Relaxed structures: C3H5N3O8

Hydrostatic pressure was applied to C3H5N3O8. The atoms and the lattice relaxed at each pressure.

C3H5N3O8 (Cmc21), relaxed in r2SCAN+D3(BJ) (our DFT code):
{"group": "Cmc2_1", "cell": {"a": 13.974, "b": 9.452, "c": 5.728}, "sites": [["C", "4a", 0, 0.2707, 0.931], ["C", "8b", 0.0877, 0.1987, 0.8287], ["H", "4a", 0, 0.3846, 0.9048], ["H", "8b", 0.0867, 0.21, 0.6399], ["H", "8b", 0.0888, 0.0871, 0.8744], ["N", "4a", 0, 0.2489, 0.193], ["N", "8b", 0.2108, 0.3748, 0.8097], ["O", "4a", 0, 0.1268, 0.2642], ["O", "4a", 0, 0.3531, 0.3176], ["O", "8b", 0.1587, 0.4319, 0.6727], ["O", "8b", 0.1762, 0.2501, 0.9219], ["O", "8b", 0.2101, 0.095, 0.3727]]}

C3H5N3O8 (Cmc21), relaxed in rVV10 (our DFT code):
{"group": "Cmc2_1", "cell": {"a": 14.057, "b": 9.448, "c": 5.736}, "sites": [["C", "4a", 0, 0.27, 0.9298], ["C", "8b", 0.088, 0.1971, 0.8286], ["H", "4a", 0, 0.3845, 0.9009], ["H", "8b", 0.0877, 0.209, 0.6387], ["H", "8b", 0.0886, 0.0843, 0.8726], ["N", "4a", 0, 0.2508, 0.1948], ["N", "8b", 0.2129, 0.3764, 0.8089], ["O", "4a", 0, 0.1276, 0.271], ["O", "4a", 0, 0.3578, 0.3185], ["O", "8b", 0.1604, 0.4342, 0.6704], ["O", "8b", 0.1768, 0.2475, 0.9249], ["O", "8b", 0.2075, 0.0942, 0.3736]]}

C3H5N3O8 (Cmc21), relaxed in vdW-DF3-opt2 (Quantum ESPRESSO):
{"group": "Cmc2_1", "cell": {"a": 13.985, "b": 9.44, "c": 5.711}, "sites": [["C", "4a", 0, 0.2711, 0.9304], ["C", "8b", 0.088, 0.1981, 0.8289], ["H", "4a", 0, 0.3866, 0.9014], ["H", "8b", 0.0876, 0.2094, 0.6366], ["H", "8b", 0.0884, 0.0845, 0.8746], ["N", "4a", 0, 0.2508, 0.1944], ["N", "8b", 0.2121, 0.3763, 0.8094], ["O", "4a", 0, 0.1273, 0.2684], ["O", "4a", 0, 0.357, 0.3195], ["O", "8b", 0.159, 0.4334, 0.6708], ["O", "8b", 0.1769, 0.2487, 0.9247], ["O", "8b", 0.2081, 0.0932, 0.3733]]}

C3H5N3O8 (Cmc21), relaxed in r2SCAN+D4 (our DFT code):
{"group": "Cmc2_1", "cell": {"a": 13.977, "b": 9.47, "c": 5.736}, "sites": [["C", "4a", 0, 0.2707, 0.9311], ["C", "8b", 0.0877, 0.1989, 0.8287], ["H", "4a", 0, 0.3844, 0.9051], ["H", "8b", 0.0866, 0.2102, 0.6402], ["H", "8b", 0.0888, 0.0875, 0.8742], ["N", "4a", 0, 0.2487, 0.1926], ["N", "8b", 0.2107, 0.3748, 0.8098], ["O", "4a", 0, 0.1268, 0.2635], ["O", "4a", 0, 0.3527, 0.3172], ["O", "8b", 0.1586, 0.4318, 0.673], ["O", "8b", 0.1762, 0.2502, 0.9217], ["O", "8b", 0.2103, 0.0949, 0.3728]]}

C3H5N3O8 (Cmc21), relaxed in LDA (CP2K):
{"group": "Cmc2_1", "cell": {"a": 13.7, "b": 9.152, "c": 5.555}, "sites": [["C", "4a", 0, 0.273, 0.9338], ["C", "8b", 0.0885, 0.1984, 0.828], ["H", "4a", 0, 0.3919, 0.9042], ["H", "8b", 0.087, 0.2106, 0.631], ["H", "8b", 0.0888, 0.0811, 0.8721], ["N", "4a", 0, 0.2508, 0.1999], ["N", "8b", 0.2138, 0.3767, 0.8092], ["O", "4a", 0, 0.1239, 0.2738], ["O", "4a", 0, 0.3586, 0.3304], ["O", "8b", 0.1597, 0.4368, 0.669], ["O", "8b", 0.1788, 0.2488, 0.9225], ["O", "8b", 0.2045, 0.0925, 0.3724]]}

C3H5N3O8 (Cmc21), at 2 GPa, relaxed in r2SCAN+D3(BJ) (our DFT code):
{"group": "Cmc2_1", "cell": {"a": 13.723, "b": 9.102, "c": 5.515}, "sites": [["C", "4a", 0, 0.2741, 0.9326], ["C", "8b", 0.0885, 0.1966, 0.8294], ["H", "4a", 0, 0.3918, 0.9018], ["H", "8b", 0.0874, 0.2043, 0.6333], ["H", "8b", 0.0886, 0.0819, 0.8829], ["N", "4a", 0, 0.253, 0.2036], ["N", "8b", 0.2132, 0.3777, 0.804], ["O", "4a", 0, 0.1265, 0.2788], ["O", "4a", 0, 0.3613, 0.3326], ["O", "8b", 0.1587, 0.4373, 0.6654], ["O", "8b", 0.1792, 0.2495, 0.922], ["O", "8b", 0.2055, 0.091, 0.3636]]}

C3H5N3O8 (Cmc21), at 2 GPa, relaxed in rVV10 (our DFT code):
{"group": "Cmc2_1", "cell": {"a": 13.832, "b": 9.136, "c": 5.537}, "sites": [["C", "4a", 0, 0.273, 0.9309], ["C", "8b", 0.0886, 0.195, 0.829], ["H", "4a", 0, 0.3908, 0.8973], ["H", "8b", 0.0883, 0.0796, 0.8804], ["H", "8b", 0.0883, 0.2037, 0.6323], ["N", "4a", 0, 0.2547, 0.2042], ["N", "8b", 0.2145, 0.3788, 0.8041], ["O", "4a", 0, 0.1275, 0.2841], ["O", "4a", 0, 0.3654, 0.332], ["O", "8b", 0.1598, 0.4389, 0.6646], ["O", "8b", 0.1794, 0.2469, 0.9251], ["O", "8b", 0.2038, 0.0908, 0.3655]]}

C3H5N3O8 (Cmc21), at 2 GPa, relaxed in r2SCAN+D4 (our DFT code):
{"group": "Cmc2_1", "cell": {"a": 13.73, "b": 9.109, "c": 5.521}, "sites": [["C", "4a", 0, 0.2739, 0.9327], ["C", "8b", 0.0885, 0.1964, 0.8298], ["H", "4a", 0, 0.3915, 0.9016], ["H", "8b", 0.0873, 0.2038, 0.6339], ["H", "8b", 0.0887, 0.082, 0.8838], ["N", "4a", 0, 0.2531, 0.2035], ["N", "8b", 0.213, 0.3775, 0.8036], ["O", "4a", 0, 0.1267, 0.2789], ["O", "4a", 0, 0.3614, 0.332], ["O", "8b", 0.1586, 0.4368, 0.6648], ["O", "8b", 0.1791, 0.2496, 0.922], ["O", "8b", 0.2058, 0.0909, 0.3631]]}

C3H5N3O8 (Cmc21), at 4 GPa, relaxed in r2SCAN+D3(BJ) (our DFT code):
{"group": "Cmc2_1", "cell": {"a": 13.564, "b": 8.911, "c": 5.389}, "sites": [["C", "4a", 0, 0.2754, 0.9334], ["C", "8b", 0.0891, 0.1944, 0.8307], ["H", "4a", 0, 0.3952, 0.8995], ["H", "8b", 0.0879, 0.1983, 0.63], ["H", "8b", 0.0887, 0.0788, 0.8918], ["N", "4a", 0, 0.2547, 0.2098], ["N", "8b", 0.2139, 0.3791, 0.7994], ["O", "4a", 0, 0.1254, 0.2868], ["O", "4a", 0, 0.365, 0.342], ["O", "8b", 0.1578, 0.4393, 0.6596], ["O", "8b", 0.181, 0.2492, 0.9217], ["O", "8b", 0.2035, 0.0881, 0.3562]]}

C3H5N3O8 (Cmc21), at 4 GPa, relaxed in rVV10 (our DFT code):
{"group": "Cmc2_1", "cell": {"a": 13.676, "b": 8.96, "c": 5.416}, "sites": [["C", "4a", 0, 0.2751, 0.9313], ["C", "8b", 0.089, 0.1942, 0.8287], ["H", "4a", 0, 0.3949, 0.8963], ["H", "8b", 0.088, 0.0773, 0.8845], ["H", "8b", 0.0888, 0.2009, 0.6277], ["N", "4a", 0, 0.2559, 0.2094], ["N", "8b", 0.2154, 0.3805, 0.8019], ["O", "4a", 0, 0.1258, 0.2895], ["O", "4a", 0, 0.3678, 0.3417], ["O", "8b", 0.1591, 0.4424, 0.6625], ["O", "8b", 0.1811, 0.2465, 0.9246], ["O", "8b", 0.2016, 0.0883, 0.3611]]}

C3H5N3O8 (Cmc21), at 4 GPa, relaxed in r2SCAN+D4 (our DFT code):
{"group": "Cmc2_1", "cell": {"a": 13.57, "b": 8.918, "c": 5.393}, "sites": [["C", "4a", 0, 0.2753, 0.9334], ["C", "8b", 0.089, 0.1944, 0.8307], ["H", "4a", 0, 0.395, 0.8994], ["H", "8b", 0.0879, 0.1984, 0.6302], ["H", "8b", 0.0887, 0.0789, 0.8917], ["N", "4a", 0, 0.2548, 0.2096], ["N", "8b", 0.2139, 0.3791, 0.7994], ["O", "4a", 0, 0.1256, 0.2867], ["O", "4a", 0, 0.365, 0.3416], ["O", "8b", 0.1578, 0.4392, 0.6597], ["O", "8b", 0.181, 0.2492, 0.9217], ["O", "8b", 0.2037, 0.0881, 0.3564]]}

C3H5N3O8 (Cmc21), at 8 GPa, relaxed in r2SCAN+D3(BJ) (our DFT code):
{"group": "Cmc2_1", "cell": {"a": 13.332, "b": 8.678, "c": 5.221}, "sites": [["C", "4a", 0, 0.2778, 0.9338], ["C", "8b", 0.0897, 0.1925, 0.831], ["H", "4a", 0, 0.4002, 0.8975], ["H", "8b", 0.0883, 0.0758, 0.9017], ["H", "8b", 0.0886, 0.1916, 0.6246], ["N", "4a", 0, 0.2559, 0.2171], ["N", "8b", 0.215, 0.3815, 0.7949], ["O", "4a", 0, 0.1227, 0.2943], ["O", "4a", 0, 0.3678, 0.3557], ["O", "8b", 0.1564, 0.4436, 0.6552], ["O", "8b", 0.1837, 0.2485, 0.9204], ["O", "8b", 0.2006, 0.0842, 0.3483]]}

C3H5N3O8 (Cmc21), at 8 GPa, relaxed in rVV10 (our DFT code):
{"group": "Cmc2_1", "cell": {"a": 13.448, "b": 8.74, "c": 5.244}, "sites": [["C", "4a", 0, 0.2767, 0.9316], ["C", "8b", 0.0897, 0.1913, 0.8304], ["H", "4a", 0, 0.3988, 0.8924], ["H", "8b", 0.088, 0.0742, 0.8988], ["H", "8b", 0.0897, 0.1914, 0.6233], ["N", "4a", 0, 0.2574, 0.2168], ["N", "8b", 0.2157, 0.3825, 0.7958], ["O", "4a", 0, 0.1237, 0.2981], ["O", "4a", 0, 0.3711, 0.3548], ["O", "8b", 0.1566, 0.4448, 0.6552], ["O", "8b", 0.1835, 0.2465, 0.9239], ["O", "8b", 0.1997, 0.0837, 0.3508]]}

C3H5N3O8 (Cmc21), at 8 GPa, relaxed in vdW-DF3-opt2 (Quantum ESPRESSO):
{"group": "Cmc2_1", "cell": {"a": 13.378, "b": 8.713, "c": 5.211}, "sites": [["C", "4a", 0, 0.278, 0.9323], ["C", "8b", 0.0898, 0.1921, 0.8308], ["H", "4a", 0, 0.4015, 0.8932], ["H", "8b", 0.0877, 0.0742, 0.9023], ["H", "8b", 0.0897, 0.1911, 0.6209], ["N", "4a", 0, 0.257, 0.2173], ["N", "8b", 0.2153, 0.3826, 0.7953], ["O", "4a", 0, 0.1227, 0.2961], ["O", "4a", 0, 0.3699, 0.3577], ["O", "8b", 0.1558, 0.4442, 0.6541], ["O", "8b", 0.1838, 0.2476, 0.924], ["O", "8b", 0.1998, 0.0827, 0.3495]]}

C3H5N3O8 (Cmc21), at 8 GPa, relaxed in r2SCAN+D4 (our DFT code):
{"group": "Cmc2_1", "cell": {"a": 13.337, "b": 8.682, "c": 5.225}, "sites": [["C", "4a", 0, 0.2777, 0.9338], ["C", "8b", 0.0897, 0.1923, 0.8314], ["H", "4a", 0, 0.4, 0.8972], ["H", "8b", 0.0884, 0.0759, 0.9024], ["H", "8b", 0.0886, 0.1912, 0.625], ["N", "4a", 0, 0.256, 0.217], ["N", "8b", 0.2149, 0.3814, 0.7945], ["O", "4a", 0, 0.1229, 0.2943], ["O", "4a", 0, 0.3679, 0.3554], ["O", "8b", 0.1563, 0.4432, 0.6547], ["O", "8b", 0.1836, 0.2487, 0.9206], ["O", "8b", 0.2008, 0.0841, 0.3478]]}

C3H5N3O8 (Cmc21), at 8 GPa, relaxed in LDA (CP2K):
{"group": "Cmc2_1", "cell": {"a": 13.19, "b": 8.555, "c": 5.125}, "sites": [["C", "4a", 0, 0.2796, 0.9348], ["C", "8b", 0.0898, 0.1932, 0.8296], ["H", "4a", 0, 0.4052, 0.8947], ["H", "8b", 0.0877, 0.0723, 0.8975], ["H", "8b", 0.0884, 0.1928, 0.6166], ["N", "4a", 0, 0.2574, 0.2195], ["N", "8b", 0.2165, 0.3821, 0.7974], ["O", "4a", 0, 0.1214, 0.2984], ["O", "4a", 0, 0.3708, 0.3637], ["O", "8b", 0.1567, 0.4473, 0.6568], ["O", "8b", 0.1847, 0.2469, 0.9204], ["O", "8b", 0.1973, 0.0843, 0.3514]]}
